Relaxed structures: Bi2SeTe2

In a sheet of Bi2SeTe2, a fraction x of the Se atoms was replaced by S. Every composition used one cell of 15 atoms with 3 of these sites, and the atoms and the in-plane lattice relaxed.

A sheet of Bi6Se2STe6, relaxed in PBEsol (VASP):
15
Lattice="6.3737 3.6798 0 -6.3737 3.6798 0 0 0 20.149" pbc="T T F"
Te -4.222 4.891 6.505
Te 0 4.938 6.505
Te 4.222 4.891 6.505
Bi 0 0.036 8.274
Bi -2.093 3.662 8.274
Bi 2.093 3.662 8.274
Se -4.249 2.453 10.075
S 0 2.453 10.075
Se 4.249 2.453 10.075
Bi -2.093 1.245 11.875
Bi 2.093 1.245 11.875
Bi 0 4.87 11.875
Te -2.152 3.695 13.644
Te 2.152 3.695 13.644
Te 0 7.329 13.644

A sheet of Bi6SeS2Te6, relaxed in PBEsol (VASP):
15
Lattice="6.3504 3.6664 0 -6.3504 3.6664 0 0 0 20.0939" pbc="T T F"
Te -2.143 1.237 6.511
Te -4.234 4.858 6.511
Te 0.026 4.904 6.511
Bi -0.031 0.018 8.287
Bi 2.117 3.63 8.287
Bi -2.085 3.684 8.287
Se -4.234 2.444 10.047
S 0 2.444 10.047
S 4.234 2.444 10.047
Bi -2.085 1.204 11.807
Bi 2.117 1.258 11.807
Bi -0.031 4.87 11.807
Te -6.324 3.651 13.583
Te -2.143 3.651 13.583
Te 2.117 3.697 13.583

A sheet of Bi2STe2, relaxed in PBEsol (VASP):
15
Lattice="6.3262 3.6524 0 -6.3262 3.6524 0 0 0 20.0388" pbc="T T F"
Te -2.109 1.217 6.516
Te 2.109 1.217 6.516
Te 0 4.87 6.516
Bi 0 0 8.299
Bi -2.109 3.652 8.299
Bi 2.109 3.652 8.299
S -4.217 2.435 10.019
S 0 2.435 10.019
S 4.217 2.435 10.019
Bi -2.109 1.217 11.74
Bi 2.109 1.217 11.74
Bi 0 4.87 11.74
Te 0 0 13.522
Te -2.109 3.652 13.522
Te 2.109 3.652 13.522
